Relaxed structures: ReTiMo2Te8

Shear strain was applied to ReTiMo2Te8 between [100] and [010]. The strain is the decrease of the right angle between them, in hundredths of a radian. Indices refer to the conventional cell of the ordered crystal (Pmm2). Only the atoms relaxed in the strained cells.

ReTiMo2Te8 (Pmm2), +1.12% shear strain between [100] and [010], relaxed in rVV10:
{"group": "P2", "cell": {"a": 3.659, "b": 6.328, "c": 13.889, "beta": 90.64}, "sites": [["Mo", "1a", 0, 0.6616, 0], ["Mo", "1b", 0, 0.3228, 0.5], ["Re", "1d", 0.5, 0.8427, 0.5], ["Te", "2e", 0.0048, 0.3327, 0.1329], ["Te", "2e", 0.0049, 0.6694, 0.6248], ["Te", "2e", 0.4949, 0.1651, 0.3686], ["Te", "2e", 0.4951, 0.8305, 0.8719], ["Ti", "1c", 0.5, 0.1776, 0]]}

ReTiMo2Te8 (Pmm2), +2.25% shear strain between [100] and [010], relaxed in rVV10:
{"group": "P2", "cell": {"a": 3.659, "b": 6.328, "c": 13.89, "beta": 91.29}, "sites": [["Mo", "1a", 0, 0.6626, 0], ["Mo", "1b", 0, 0.3218, 0.5], ["Re", "1d", 0.5, 0.8415, 0.5], ["Te", "2e", 0.0097, 0.3338, 0.1329], ["Te", "2e", 0.0099, 0.6683, 0.6248], ["Te", "2e", 0.4896, 0.164, 0.3686], ["Te", "2e", 0.4901, 0.8316, 0.8719], ["Ti", "1c", 0.5, 0.1788, 0]]}

ReTiMo2Te8 (Pmm2), +3.38% shear strain between [100] and [010], relaxed in rVV10:
{"group": "P2", "cell": {"a": 3.659, "b": 6.328, "c": 13.891, "beta": 91.94}, "sites": [["Mo", "1a", 0, 0.6642, 0], ["Mo", "1b", 0, 0.3204, 0.5], ["Re", "1d", 0.5, 0.8396, 0.5], ["Te", "2e", 0.0147, 0.3355, 0.1329], ["Te", "2e", 0.0149, 0.6666, 0.6248], ["Te", "2e", 0.4844, 0.1622, 0.3687], ["Te", "2e", 0.4851, 0.8333, 0.872], ["Ti", "1c", 0.5, 0.1806, 0]]}
